ThTlTe2Br (P21/m)

The starting structure is a calculated one from the Alexandria database (agm005000970).

Method
We optimised the atoms and lattice with plane-wave r2SCAN in our DFT code, keeping the symmetry. For comparison we relaxed it with the hybrid HSE06 (our DFT code), PBEsol (our DFT code) and the machine-learned potential PET-OMat-S.

Computing times, on virtual CPUs of a shared AMD EPYC server
Method | k-points | One run
r2SCAN (our DFT code) | 3×6×3 | 86 s on 1 CPU
r2SCAN (VASP) | 3×6×3 | not given
PBEsol (our DFT code) | 3×6×3 | 43 s on 1 CPU
r2SCAN+SOC (our DFT code) | 3×6×3 | 92 s on 2 CPUs
HSE06 (our DFT code) | 3×6×3 | 67 s on 4 CPUs
N12-SX (VASP) | 2×4×2 | not given
PET-OMat-S | n/a | under 1 s on 1 CPU
One run is the wall time to compute the 10-atom cell from scratch, at fixed geometry with those k-points, plus any analysis of its bands, orbitals and charges, which differs between methods. Semilocal runs correct the energies, forces and stresses of N12-SX (VASP) for a coarse k-mesh, and a single run's time leaves them out.

Spin-orbit coupling is left out of the properties listed below, though the crystal holds Te, Th and Tl. The formation energy's elemental references include the Br2 molecule.

Structure
Monoclinic, P21/m (No. 11), with a = 9.592 Å, b = 4.527 Å, c = 9.639 Å, β = 105.2°
Br 2e (0.476, 1/4, 0.760)
Te 2e (0.860, 1/4, 0.110), 2e (0.170, 3/4, 0.447)
Tl 2e (0.230, 1/4, 0.182)
Th 2e (0.175, 1/4, 0.681)

Th has 1 Br at 2.79 and 5 Te at 3.10 to 3.21 Å; Tl has 2 Br at 3.55 and 5 Te at 3.43 to 3.57 Å.

Properties
Property | r2SCAN | HSE06 | PBEsol | PET-OMat-S
Band gap (eV) | 1.82 | 1.98 | 1.28 | n/a
Formation energy (eV/atom) | −1.312 | −1.270 | −1.049 | −1.143
Volume per atom (Å³) | 40.39 | 40.82 | 38.06 | 41.23
Bulk modulus (GPa) | n/a | n/a | 21 | 15
Harmonic-mean electron mass (m_e) | 1.074 | n/a | 0.899 | n/a
Harmonic-mean hole mass (m_e) | 0.67 | n/a | 0.54 | n/a
Shear modulus (GPa) | n/a | n/a | 10 | 7
Debye temperature from elasticity (K) | n/a | n/a | 120 | 103

In r2SCAN the gap is indirect; the valence edge is mainly Te p; the conduction edge is mainly Th d.

Stability
At 0 K, PBEsol finds no imaginary vibration at the zone centre.